Relaxed structures: ZnSnO3

The amount of Nb in ZnSnO3 was varied, by putting it in place of one Sn atom in cells of 70, 40 and 20 atoms. In each cell the atoms and the lattice relaxed.

ZnSnO3 (R3c), relaxed in r2SCAN+D3(BJ)-ATM:
{"group": "R3c", "cell": {"a": 5.261, "c": 13.986}, "sites": [["O", "18b", 0.0119, 0.3095, 0.3797], ["Sn", "6a", 0, 0, 0.2825], ["Zn", "6a", 0, 0, 0.0003]]}

Nb substituting for Sn in ZnSnO3 (R3c), 7.14% Nb, relaxed in r2SCAN:
{"group": "R3", "cell": {"a": 13.966, "c": 14.058}, "sites": [["Nb", "3a", 0, 0, 0.7804], ["O", "9b", 0.0049, 0.6584, 0.2129], ["O", "9b", 0.0142, 0.3468, 0.3805], ["O", "9b", 0.0352, 0.1338, 0.7122], ["O", "9b", 0.037, 0.472, 0.5447], ["O", "9b", 0.0479, 0.1311, 0.38], ["O", "9b", 0.0533, 0.4675, 0.8798], ["O", "9b", 0.0581, 0.4925, 0.2157], ["O", "9b", 0.0586, 0.1545, 0.0453], ["O", "9b", 0.1272, 0.0898, 0.8773], ["O", "9b", 0.1317, 0.7634, 0.0462], ["O", "9b", 0.1427, 0.7503, 0.7117], ["O", "9b", 0.1489, 0.0873, 0.2128], ["O", "9b", 0.1518, 0.1086, 0.5467], ["O", "9b", 0.1565, 0.7737, 0.3816], ["Sn", "3a", 0, 0, 0.282], ["Sn", "9b", 0.0465, 0.8088, 0.4486], ["Sn", "9b", 0.0482, 0.8103, 0.9491], ["Sn", "9b", 0.1429, 0.4277, 0.7826], ["Sn", "9b", 0.1429, 0.4277, 0.2826], ["Zn", "3a", 0, 0, 0.0029], ["Zn", "3a", 0, 0, 0.4997], ["Zn", "9b", 0.0468, 0.8078, 0.6641], ["Zn", "9b", 0.0479, 0.8101, 0.1671], ["Zn", "9b", 0.1424, 0.4292, 0.001], ["Zn", "9b", 0.1434, 0.4256, 0.5043]]}

Nb substituting for Sn in ZnSnO3 (R3c), 7.14% Nb, relaxed in PBEsol:
{"group": "R3", "cell": {"a": 13.983, "c": 14.045}, "sites": [["Nb", "3a", 0, 0, 0.7802], ["O", "9b", 0.006, 0.6594, 0.2135], ["O", "9b", 0.0149, 0.3463, 0.3812], ["O", "9b", 0.0355, 0.1335, 0.7121], ["O", "9b", 0.0373, 0.4711, 0.545], ["O", "9b", 0.0468, 0.1305, 0.3806], ["O", "9b", 0.0545, 0.4684, 0.8805], ["O", "9b", 0.0573, 0.4928, 0.2164], ["O", "9b", 0.0591, 0.1537, 0.0459], ["O", "9b", 0.1267, 0.0889, 0.8773], ["O", "9b", 0.1325, 0.7649, 0.0467], ["O", "9b", 0.1413, 0.7497, 0.7124], ["O", "9b", 0.1502, 0.0883, 0.2134], ["O", "9b", 0.151, 0.1087, 0.5471], ["O", "9b", 0.1573, 0.7732, 0.3824], ["Sn", "3a", 0, 0, 0.2813], ["Sn", "9b", 0.0464, 0.8087, 0.4478], ["Sn", "9b", 0.0481, 0.8103, 0.9484], ["Sn", "9b", 0.1429, 0.4276, 0.7819], ["Sn", "9b", 0.143, 0.4278, 0.282], ["Zn", "3a", 0, 0, 0.0017], ["Zn", "3a", 0, 0, 0.4992], ["Zn", "9b", 0.0467, 0.8081, 0.6635], ["Zn", "9b", 0.048, 0.8102, 0.1661], ["Zn", "9b", 0.1423, 0.4293, 0], ["Zn", "9b", 0.1438, 0.4256, 0.5033]]}

Nb substituting for Sn in ZnSnO3 (R3c), 7.14% Nb, relaxed in r2SCAN+D3(BJ)-ATM:
{"group": "R3", "cell": {"a": 13.942, "c": 14.022}, "sites": [["Nb", "3a", 0, 0, 0.2196], ["O", "9b", 0.0008, 0.3199, 0.2861], ["O", "9b", 0.0132, 0.6749, 0.1203], ["O", "9b", 0.0349, 0.5698, 0.2871], ["O", "9b", 0.0375, 0.9103, 0.1225], ["O", "9b", 0.043, 0.8913, 0.4532], ["O", "9b", 0.0496, 0.5597, 0.9516], ["O", "9b", 0.059, 0.5831, 0.6215], ["O", "9b", 0.0616, 0.9126, 0.7871], ["O", "9b", 0.131, 0.0478, 0.6199], ["O", "9b", 0.134, 0.0353, 0.2877], ["O", "9b", 0.1343, 0.3867, 0.4534], ["O", "9b", 0.1386, 0.3703, 0.7886], ["O", "9b", 0.1544, 0.0587, 0.9546], ["O", "9b", 0.1591, 0.3913, 0.1176], ["Sn", "3a", 0, 0, 0.7181], ["Sn", "9b", 0.0485, 0.2389, 0.8842], ["Sn", "9b", 0.0486, 0.239, 0.3841], ["Sn", "9b", 0.1422, 0.7132, 0.2182], ["Sn", "9b", 0.1436, 0.7148, 0.7176], ["Zn", "3a", 0, 0, 0.5005], ["Zn", "3a", 0, 0, 0.9974], ["Zn", "9b", 0.0466, 0.2375, 0.666], ["Zn", "9b", 0.0511, 0.241, 0.1627], ["Zn", "9b", 0.1412, 0.7135, 0.0026], ["Zn", "9b", 0.1434, 0.7146, 0.4998]]}

Nb substituting for Sn in ZnSnO3 (R3c), 7.14% Nb, relaxed in HSE06:
{"group": "R3", "cell": {"a": 13.953, "c": 14.067}, "sites": [["Nb", "3a", 0, 0, 0.781], ["O", "9b", 0.0002, 0.3192, 0.7137], ["O", "9b", 0.0042, 0.6574, 0.2127], ["O", "9b", 0.0344, 0.1327, 0.7125], ["O", "9b", 0.0365, 0.4724, 0.5446], ["O", "9b", 0.0486, 0.1312, 0.3799], ["O", "9b", 0.0527, 0.4668, 0.8796], ["O", "9b", 0.0583, 0.1551, 0.045], ["O", "9b", 0.0589, 0.4926, 0.2156], ["O", "9b", 0.1268, 0.0903, 0.8766], ["O", "9b", 0.1311, 0.7625, 0.046], ["O", "9b", 0.1436, 0.7504, 0.7115], ["O", "9b", 0.148, 0.0864, 0.2126], ["O", "9b", 0.1525, 0.1089, 0.5467], ["O", "9b", 0.1562, 0.7745, 0.3813], ["Sn", "3a", 0, 0, 0.2825], ["Sn", "9b", 0.0465, 0.8089, 0.4489], ["Sn", "9b", 0.0482, 0.8104, 0.9493], ["Sn", "9b", 0.1429, 0.4278, 0.783], ["Sn", "9b", 0.143, 0.4276, 0.2829], ["Zn", "3a", 0, 0, 0.0036], ["Zn", "3a", 0, 0, 0.5002], ["Zn", "9b", 0.0468, 0.8077, 0.6644], ["Zn", "9b", 0.0478, 0.8099, 0.1672], ["Zn", "9b", 0.1423, 0.4291, 0.0011], ["Zn", "9b", 0.1432, 0.4256, 0.5043]]}

Nb substituting for Sn in ZnSnO3 (R3c), 12.5% Nb, relaxed in r2SCAN:
{"group": "R3", "cell": {"a": 10.566, "c": 14.084}, "sites": [["Nb", "3a", 0, 0, 0.7799], ["O", "9b", 0.014, 0.8476, 0.7122], ["O", "9b", 0.0161, 0.6769, 0.213], ["O", "9b", 0.0197, 0.3389, 0.7135], ["O", "9b", 0.02, 0.1799, 0.2139], ["O", "9b", 0.1517, 0.0051, 0.8778], ["O", "9b", 0.1548, 0.1509, 0.38], ["O", "9b", 0.1604, 0.4819, 0.2135], ["O", "9b", 0.161, 0.6806, 0.7133], ["Sn", "3a", 0, 0, 0.2838], ["Sn", "9b", 0.1665, 0.8325, 0.1155], ["Sn", "9b", 0.1669, 0.3352, 0.6151], ["Zn", "3a", 0, 0, 0.0022], ["Zn", "3a", 0, 0, 0.5015], ["Zn", "9b", 0.0011, 0.4986, 0.9979], ["Zn", "9b", 0.1663, 0.3362, 0.8367]]}

Nb substituting for Sn in ZnSnO3 (R3c), 12.5% Nb, relaxed in PBEsol:
{"group": "R3", "cell": {"a": 10.578, "c": 14.072}, "sites": [["Nb", "3a", 0, 0, 0.7793], ["O", "9b", 0.0129, 0.8478, 0.7122], ["O", "9b", 0.0151, 0.6777, 0.2133], ["O", "9b", 0.0198, 0.3373, 0.7144], ["O", "9b", 0.02, 0.1814, 0.2147], ["O", "9b", 0.1504, 0.0043, 0.8777], ["O", "9b", 0.1536, 0.1516, 0.3808], ["O", "9b", 0.1618, 0.4821, 0.2141], ["O", "9b", 0.1627, 0.6821, 0.7139], ["Sn", "3a", 0, 0, 0.2834], ["Sn", "9b", 0.1662, 0.8323, 0.1148], ["Sn", "9b", 0.167, 0.3353, 0.6144], ["Zn", "3a", 0, 0, 0.0009], ["Zn", "3a", 0, 0, 0.501], ["Zn", "9b", 0.0008, 0.4982, 0.9971], ["Zn", "9b", 0.1655, 0.336, 0.8359]]}

Nb substituting for Sn in ZnSnO3 (R3c), 12.5% Nb, relaxed in r2SCAN+D3(BJ)-ATM:
{"group": "R3", "cell": {"a": 10.546, "c": 14.047}, "sites": [["Nb", "3a", 0, 0, 0.7802], ["O", "9b", 0.0142, 0.8473, 0.7121], ["O", "9b", 0.0159, 0.677, 0.213], ["O", "9b", 0.0196, 0.3387, 0.7137], ["O", "9b", 0.02, 0.1801, 0.214], ["O", "9b", 0.1518, 0.005, 0.8779], ["O", "9b", 0.1547, 0.1509, 0.3801], ["O", "9b", 0.1606, 0.4819, 0.2136], ["O", "9b", 0.1611, 0.6807, 0.7134], ["Sn", "3a", 0, 0, 0.2837], ["Sn", "9b", 0.1665, 0.8325, 0.1154], ["Sn", "9b", 0.1669, 0.335, 0.6151], ["Zn", "3a", 0, 0, 0.0022], ["Zn", "3a", 0, 0, 0.5013], ["Zn", "9b", 0.0009, 0.4986, 0.998], ["Zn", "9b", 0.1662, 0.3361, 0.8362]]}

Nb substituting for Sn in ZnSnO3 (R3c), 12.5% Nb, relaxed in HSE06 (doubtful: a missing or small moment may come from starting with too little spin, or none):
{"group": "R3", "cell": {"a": 10.558, "c": 14.101}, "sites": [["Nb", "3a", 0, 0, 0.7799], ["O", "9b", 0.0145, 0.8493, 0.7128], ["O", "9b", 0.0171, 0.6766, 0.2134], ["O", "9b", 0.0202, 0.3401, 0.7128], ["O", "9b", 0.0205, 0.1795, 0.2135], ["O", "9b", 0.1518, 0.006, 0.8773], ["O", "9b", 0.1554, 0.1504, 0.38], ["O", "9b", 0.1592, 0.4815, 0.2135], ["O", "9b", 0.1598, 0.6805, 0.7132], ["Sn", "3a", 0, 0, 0.2841], ["Sn", "9b", 0.1667, 0.8326, 0.1157], ["Sn", "9b", 0.1669, 0.3356, 0.6152], ["Zn", "3a", 0, 0, 0.003], ["Zn", "3a", 0, 0, 0.5015], ["Zn", "9b", 0.0013, 0.4986, 0.9977], ["Zn", "9b", 0.1667, 0.3363, 0.8369]]}

Nb substituting for Sn in ZnSnO3 (R3c), 25% Nb, spin-polarized, relaxed in r2SCAN (doubtful: the cells may be in different spin or electronic states, so their differences needn't come from the stated change):
20
Lattice="-5.2734 0 0 2.6367 -4.5669 0 2.6367 -1.5223 9.3974" pbc="T T T"
O -0.74 -4.619 0.637
O 1.733 -2.898 0.637
O -0.993 -1.617 0.637
Nb 0 -3.045 1.633
Zn -2.637 -1.522 2.438
O 0.853 -4.396 2.979
O -1.597 -3.107 2.979
O 0.744 -1.63 2.979
Sn 2.637 -4.567 3.994
Zn 0 -3.045 4.739
O -1.029 -4.621 5.344
O 1.88 -3.148 5.344
O -0.85 -1.365 5.344
Sn -2.637 -1.522 6.335
Zn 2.637 -4.567 7.074
O 0.753 -4.678 7.705
O -1.791 -2.879 7.705
O 1.039 -1.576 7.705
Sn 0 -3.045 8.69
Zn -2.637 -1.522 9.365

Nb substituting for Sn in ZnSnO3 (R3c), 25% Nb, spin-polarized, relaxed in PBEsol (doubtful):
20
Lattice="-5.2888 0 0 2.6444 -4.5803 0 2.6444 -1.5268 9.4449" pbc="T T T"
O -0.748 -4.593 0.691
O 1.707 -2.932 0.691
O -0.959 -1.636 0.691
Nb 0 -3.054 1.593
Zn -2.644 -1.527 2.557
O 0.84 -4.396 2.986
O -1.582 -3.11 2.986
O 0.742 -1.655 2.986
Sn 2.644 -4.58 3.999
Zn 0 -3.054 4.728
O -1.039 -4.615 5.359
O 1.872 -3.172 5.359
O -0.833 -1.373 5.359
Sn -2.644 -1.527 6.339
Zn 2.644 -4.58 7.075
O 0.776 -4.723 7.768
O -1.834 -2.89 7.768
O 1.058 -1.547 7.768
Sn 0 -3.054 8.701
Zn -2.644 -1.527 9.336

Nb substituting for Sn in ZnSnO3 (R3c), 25% Nb, spin-polarized, relaxed in r2SCAN+D3(BJ)-ATM (doubtful: the cells may be in different spin or electronic states, so their differences needn't come from the stated change):
20
Lattice="-5.2631 0 0 2.6316 -4.558 0 2.6316 -1.5193 9.3704" pbc="T T T"
O -0.739 -4.616 0.635
O 1.735 -2.89 0.635
O -0.997 -1.61 0.635
Nb 0 -3.039 1.63
Zn -2.632 -1.519 2.415
O 0.85 -4.389 2.975
O -1.595 -3.1 2.975
O 0.744 -1.627 2.975
Sn 2.632 -4.558 3.982
Zn 0 -3.039 4.72
O -1.028 -4.61 5.332
O 1.875 -3.143 5.332
O -0.847 -1.363 5.332
Sn -2.632 -1.519 6.316
Zn 2.632 -4.558 7.05
O 0.751 -4.669 7.683
O -1.788 -2.874 7.683
O 1.036 -1.573 7.683
Sn 0 -3.039 8.664
Zn -2.632 -1.519 9.341
